Relaxed structures: AgIn2

In AgIn2, one In atom in 16 was replaced by Al or Hg. All runs used one cell of 24 atoms, in which the atoms and the lattice relaxed.

AgIn2 (I4/mcm), relaxed in r2SCAN (VASP):
{"group": "I4/mcm", "cell": {"a": 6.832, "c": 5.791}, "sites": [["Ag", "4a", 0, 0, 0.25], ["In", "8h", 0.1566, 0.3434, 0.5]]}

AgIn2 (I4/mcm), relaxed in PBEsol (VASP):
{"group": "I4/mcm", "cell": {"a": 6.773, "c": 5.706}, "sites": [["Ag", "4a", 0, 0, 0.25], ["In", "8h", 0.1563, 0.3437, 0.5]]}

Al substituting for In in AgIn2 (I4/mcm), 1 in 16, relaxed in r2SCAN (VASP):
{"group": "Imm2", "cell": {"a": 9.582, "b": 11.54, "c": 9.637}, "sites": [["Ag", "8e", 0.2418, 0.3767, 0.2442], ["Ag", "8e", 0.2453, 0.3755, 0.7501], ["Al", "2b", 0, 0.5, 0.1806], ["In", "2a", 0, 0, 0.1543], ["In", "2a", 0, 0, 0.8375], ["In", "2b", 0, 0.5, 0.8767], ["In", "4c", 0.1556, 0.5, 0.4999], ["In", "4c", 0.1577, 0, 0.4978], ["In", "4d", 0, 0.2474, 0.6547], ["In", "4d", 0, 0.2504, 0.3401], ["In", "8e", 0.1572, 0.2461, 0.9973]]}

Al substituting for In in AgIn2 (I4/mcm), 1 in 16, relaxed in PBEsol (VASP):
{"group": "Imm2", "cell": {"a": 9.508, "b": 11.366, "c": 9.563}, "sites": [["Ag", "8e", 0.2419, 0.3765, 0.2454], ["Ag", "8e", 0.2471, 0.3753, 0.7499], ["Al", "2b", 0, 0.5, 0.1716], ["In", "2a", 0, 0, 0.1542], ["In", "2a", 0, 0, 0.8386], ["In", "2b", 0, 0.5, 0.8683], ["In", "4c", 0.1555, 0.5, 0.5001], ["In", "4c", 0.1573, 0, 0.4987], ["In", "4d", 0, 0.2487, 0.656], ["In", "4d", 0, 0.25, 0.3423], ["In", "8e", 0.1567, 0.2475, 0.998]]}

Hg substituting for In in AgIn2 (I4/mcm), 1 in 16, relaxed in r2SCAN (VASP):
{"group": "Imm2", "cell": {"a": 9.675, "b": 11.553, "c": 9.674}, "sites": [["Ag", "8e", 0.2481, 0.125, 0.7517], ["Ag", "8e", 0.2496, 0.1253, 0.249], ["Hg", "2b", 0, 0.5, 0.1505], ["In", "2a", 0, 0, 0.1571], ["In", "2a", 0, 0, 0.8465], ["In", "2b", 0, 0.5, 0.8405], ["In", "4c", 0.1558, 0.5, 0.4986], ["In", "4c", 0.1568, 0, 0.5008], ["In", "4d", 0, 0.2497, 0.3447], ["In", "4d", 0, 0.2497, 0.6557], ["In", "8e", 0.1557, 0.2521, 0.0006]]}

Hg substituting for In in AgIn2 (I4/mcm), 1 in 16, relaxed in PBEsol (VASP):
{"group": "Imm2", "cell": {"a": 9.594, "b": 11.372, "c": 9.579}, "sites": [["Ag", "8e", 0.2477, 0.125, 0.7509], ["Ag", "8e", 0.25, 0.1252, 0.2494], ["Hg", "2b", 0, 0.5, 0.1553], ["In", "2a", 0, 0, 0.1572], ["In", "2a", 0, 0, 0.8458], ["In", "2b", 0, 0.5, 0.8453], ["In", "4c", 0.1557, 0.5, 0.4989], ["In", "4c", 0.1564, 0, 0.5003], ["In", "4d", 0, 0.2501, 0.6545], ["In", "4d", 0, 0.2516, 0.3429], ["In", "8e", 0.1555, 0.2518, 0.0006]]}
